Relaxed structures: C2N4O4Te3

A uniaxial stress strained C2N4O4Te3 along [010]. Positive strain is tensile. The atoms and the rest of the lattice relaxed, so that the only stress is the imposed one.

C2N4O4Te3 (C2/c), -2.4% uniaxial strain along [010], relaxed in HSE06+D3 (VASP):
{"group": "C2/c", "cell": {"a": 14.427, "b": 8.922, "c": 9.232, "beta": 125.94}, "sites": [["C", "8f", 0.0473, 0.0531, 0.7492], ["N", "8f", 0.105, 0.1926, 0.7744], ["N", "8f", 0.1148, 0.2969, 0.2672], ["O", "8f", 0.1159, 0.2867, 0.8805], ["O", "8f", 0.1483, 0.2065, 0.6919], ["Te", "4e", 0, 0.4135, 0.25], ["Te", "8f", 0.1559, 0.1005, 0.2464]]}

C2N4O4Te3 (C2/c), -2.4% uniaxial strain along [010], relaxed in rVV10 (our DFT code):
{"group": "C2/c", "cell": {"a": 14.262, "b": 8.833, "c": 8.772, "beta": 126.81}, "sites": [["C", "8f", 0.0467, 0.0471, 0.7446], ["N", "8f", 0.1051, 0.1869, 0.7674], ["N", "8f", 0.1249, 0.3154, 0.2777], ["O", "8f", 0.1209, 0.2874, 0.8825], ["O", "8f", 0.1468, 0.199, 0.6732], ["Te", "4e", 0, 0.4327, 0.25], ["Te", "8f", 0.1614, 0.1121, 0.2456]]}

C2N4O4Te3 (C2/c), -2.4% uniaxial strain along [010], relaxed in r2SCAN+D3(BJ) (our DFT code):
{"group": "C2/c", "cell": {"a": 14.205, "b": 8.887, "c": 8.82, "beta": 126.35}, "sites": [["C", "8f", 0.0467, 0.0508, 0.7452], ["N", "8f", 0.1046, 0.1905, 0.768], ["N", "8f", 0.1201, 0.3033, 0.2725], ["O", "8f", 0.1185, 0.287, 0.88], ["O", "8f", 0.1459, 0.2031, 0.6765], ["Te", "4e", 0, 0.42, 0.25], ["Te", "8f", 0.1592, 0.1048, 0.2462]]}

C2N4O4Te3 (C2/c), -1.2% uniaxial strain along [010], relaxed in HSE06+D3 (VASP):
{"group": "C2/c", "cell": {"a": 14.388, "b": 9.032, "c": 9.233, "beta": 125.85}, "sites": [["C", "8f", 0.0476, 0.0537, 0.7497], ["N", "8f", 0.1054, 0.1919, 0.7748], ["N", "8f", 0.1147, 0.2932, 0.2665], ["O", "8f", 0.1154, 0.2852, 0.8798], ["O", "8f", 0.1494, 0.2052, 0.6932], ["Te", "4e", 0, 0.4087, 0.25], ["Te", "8f", 0.1562, 0.0987, 0.2469]]}

C2N4O4Te3 (C2/c), -1.2% uniaxial strain along [010], relaxed in rVV10 (our DFT code):
{"group": "C2/c", "cell": {"a": 14.218, "b": 8.941, "c": 8.738, "beta": 126.68}, "sites": [["C", "8f", 0.047, 0.0464, 0.7451], ["N", "8f", 0.1053, 0.1848, 0.7668], ["N", "8f", 0.1245, 0.3136, 0.2769], ["O", "8f", 0.1198, 0.2852, 0.8798], ["O", "8f", 0.148, 0.1954, 0.6733], ["Te", "4e", 0, 0.4307, 0.25], ["Te", "8f", 0.1615, 0.1123, 0.2463]]}

C2N4O4Te3 (C2/c), -1.2% uniaxial strain along [010], relaxed in r2SCAN+D3(BJ) (our DFT code):
{"group": "C2/c", "cell": {"a": 14.167, "b": 8.996, "c": 8.787, "beta": 126.15}, "sites": [["C", "8f", 0.047, 0.0505, 0.7456], ["N", "8f", 0.1048, 0.1889, 0.7674], ["N", "8f", 0.1199, 0.3005, 0.272], ["O", "8f", 0.1175, 0.2851, 0.8779], ["O", "8f", 0.1468, 0.2004, 0.6765], ["Te", "4e", 0, 0.4164, 0.25], ["Te", "8f", 0.1594, 0.104, 0.247]]}

C2N4O4Te3 (C2/c), +1.2% uniaxial strain along [010], relaxed in HSE06+D3 (VASP):
{"group": "C2/c", "cell": {"a": 14.315, "b": 9.251, "c": 9.166, "beta": 125.44}, "sites": [["C", "8f", 0.048, 0.0515, 0.75], ["N", "8f", 0.1055, 0.1868, 0.7729], ["N", "8f", 0.1148, 0.2889, 0.2666], ["O", "8f", 0.1142, 0.2795, 0.8756], ["O", "8f", 0.1499, 0.1983, 0.6905], ["Te", "4e", 0, 0.4026, 0.25], ["Te", "8f", 0.1565, 0.0989, 0.2473]]}

C2N4O4Te3 (C2/c), +1.2% uniaxial strain along [010], relaxed in r2SCAN+D3(BJ) (our DFT code):
{"group": "C2/c", "cell": {"a": 14.106, "b": 9.214, "c": 8.743, "beta": 125.81}, "sites": [["C", "8f", 0.0475, 0.0497, 0.7464], ["N", "8f", 0.1051, 0.1855, 0.7669], ["N", "8f", 0.1196, 0.2951, 0.2712], ["O", "8f", 0.1161, 0.2805, 0.8749], ["O", "8f", 0.1482, 0.1955, 0.6766], ["Te", "4e", 0, 0.409, 0.25], ["Te", "8f", 0.1597, 0.1027, 0.2481]]}

C2N4O4Te3 (C2/c), +2.4% uniaxial strain along [010], relaxed in HSE06+D3 (VASP):
{"group": "C2/c", "cell": {"a": 14.277, "b": 9.361, "c": 9.182, "beta": 125.24}, "sites": [["C", "8f", 0.0484, 0.0596, 0.7512], ["N", "8f", 0.1062, 0.1938, 0.7756], ["N", "8f", 0.1152, 0.2771, 0.2671], ["O", "8f", 0.1139, 0.2845, 0.8781], ["O", "8f", 0.1518, 0.2058, 0.695], ["Te", "4e", 0, 0.389, 0.25], ["Te", "8f", 0.1579, 0.0889, 0.2499]]}

C2N4O4Te3 (C2/c), +2.4% uniaxial strain along [010], relaxed in rVV10 (our DFT code):
{"group": "C2/c", "cell": {"a": 14.145, "b": 9.267, "c": 8.664, "beta": 126.26}, "sites": [["C", "8f", 0.0478, 0.0444, 0.7466], ["N", "8f", 0.106, 0.1787, 0.766], ["N", "8f", 0.1232, 0.3073, 0.2746], ["O", "8f", 0.1172, 0.2779, 0.8741], ["O", "8f", 0.1505, 0.1865, 0.6739], ["Te", "4e", 0, 0.4222, 0.25], ["Te", "8f", 0.1613, 0.1119, 0.2479]]}

C2N4O4Te3 (C2/c), +2.4% uniaxial strain along [010], relaxed in r2SCAN+D3(BJ) (our DFT code):
{"group": "C2/c", "cell": {"a": 14.073, "b": 9.324, "c": 8.724, "beta": 125.6}, "sites": [["C", "8f", 0.0478, 0.0498, 0.7469], ["N", "8f", 0.1054, 0.1843, 0.7671], ["N", "8f", 0.1195, 0.2918, 0.2709], ["O", "8f", 0.1157, 0.2784, 0.8744], ["O", "8f", 0.149, 0.1939, 0.677], ["Te", "4e", 0, 0.4047, 0.25], ["Te", "8f", 0.1599, 0.1015, 0.2485]]}

C2N4O4Te3 (C2/c), +2.4% uniaxial strain along [010], other dimensions held, relaxed in HSE06+D3 (VASP):
{"group": "C2/c", "cell": {"a": 14.348, "b": 9.361, "c": 9.184, "beta": 125.55}, "sites": [["C", "8f", 0.048, 0.0535, 0.7506], ["N", "8f", 0.1054, 0.1874, 0.7737], ["N", "8f", 0.1147, 0.2837, 0.2667], ["O", "8f", 0.114, 0.2788, 0.8762], ["O", "8f", 0.1502, 0.1984, 0.6922], ["Te", "4e", 0, 0.3956, 0.25], ["Te", "8f", 0.1565, 0.0954, 0.2485]]}

C2N4O4Te3 (C2/c), +2.4% uniaxial strain along [010], other dimensions held, relaxed in rVV10 (our DFT code):
{"group": "C2/c", "cell": {"a": 14.194, "b": 9.267, "c": 8.712, "beta": 126.53}, "sites": [["C", "8f", 0.0477, 0.0441, 0.7468], ["N", "8f", 0.1057, 0.1785, 0.7664], ["N", "8f", 0.1227, 0.3078, 0.2742], ["O", "8f", 0.117, 0.2776, 0.8742], ["O", "8f", 0.1504, 0.1865, 0.6754], ["Te", "4e", 0, 0.4227, 0.25], ["Te", "8f", 0.1604, 0.1124, 0.2473]]}
